Relaxed structures: CoNi2

In CoNi2, every Co atom was replaced by Mn, Fe, Pd or Pt. Each began in the structure of CoNi2, and the atoms and the lattice relaxed within its symmetry.

CoNi2 (P-3m1), spin-polarized, relaxed in BEEF-vdW (VASP):
{"group": "P-3m1", "cell": {"a": 2.495, "c": 6.137}, "sites": [["Co", "1a", 0, 0, 0], ["Ni", "2d", "1/3", "2/3", 0.6688]]}

CoNi2 (P-3m1), spin-polarized, relaxed in WC (Quantum ESPRESSO):
{"group": "P-3m1", "cell": {"a": 2.45, "c": 6.019}, "sites": [["Co", "1a", 0, 0, 0], ["Ni", "2d", "1/3", "2/3", 0.6687]]}

FeNi2 (P-3m1), spin-polarized, relaxed in BEEF-vdW (VASP):
{"group": "P-3m1", "cell": {"a": 2.52, "c": 6.188}, "sites": [["Fe", "1a", 0, 0, 0], ["Ni", "2d", "1/3", "2/3", 0.6681]]}

FeNi2 (P-3m1), spin-polarized, relaxed in WC (Quantum ESPRESSO):
{"group": "P-3m1", "cell": {"a": 2.47, "c": 6.068}, "sites": [["Fe", "1a", 0, 0, 0], ["Ni", "2d", "1/3", "2/3", 0.6679]]}

PdNi2 (P-3m1), spin-polarized, relaxed in BEEF-vdW (VASP):
{"group": "P-3m1", "cell": {"a": 2.661, "c": 6.292}, "sites": [["Ni", "2d", "1/3", "2/3", 0.6528], ["Pd", "1a", 0, 0, 0]]}

PdNi2 (P-3m1), spin-polarized, relaxed in LDA (GPAW) (doubtful):
{"group": "P-3m1", "cell": {"a": 2.572, "c": 6.092}, "sites": [["Ni", "2d", "1/3", "2/3", 0.6532], ["Pd", "1a", 0, 0, 0]]}

PdNi2 (P-3m1), spin-polarized, relaxed in WC (Quantum ESPRESSO):
{"group": "P-3m1", "cell": {"a": 2.607, "c": 6.17}, "sites": [["Ni", "2d", "1/3", "2/3", 0.6529], ["Pd", "1a", 0, 0, 0]]}

PtNi2 (P-3m1), spin-polarized, relaxed in BEEF-vdW (VASP):
{"group": "P-3m1", "cell": {"a": 2.678, "c": 6.297}, "sites": [["Ni", "2d", "1/3", "2/3", 0.6525], ["Pt", "1a", 0, 0, 0]]}

PtNi2 (P-3m1), spin-polarized, relaxed in WC (Quantum ESPRESSO):
{"group": "P-3m1", "cell": {"a": 2.632, "c": 6.177}, "sites": [["Ni", "2d", "1/3", "2/3", 0.6521], ["Pt", "1a", 0, 0, 0]]}

PtNi2 (P-3m1), held on the lattice of CoNi2, spin-polarized, relaxed in PBEsol (VASP):
{"group": "P-3m1", "cell": {"a": 2.447, "c": 6.008}, "sites": [["Ni", "2d", "1/3", "2/3", 0.6523], ["Pt", "1a", 0, 0, 0]]}

PtNi2 (P-3m1), held on the lattice of CoNi2, spin-polarized, relaxed in BEEF-vdW (VASP):
{"group": "P-3m1", "cell": {"a": 2.495, "c": 6.137}, "sites": [["Ni", "2d", "1/3", "2/3", 0.6525], ["Pt", "1a", 0, 0, 0]]}

PtNi2 (P-3m1), held on the lattice of CoNi2, spin-polarized, relaxed in WC (Quantum ESPRESSO):
{"group": "P-3m1", "cell": {"a": 2.45, "c": 6.019}, "sites": [["Ni", "2d", "1/3", "2/3", 0.6521], ["Pt", "1a", 0, 0, 0]]}
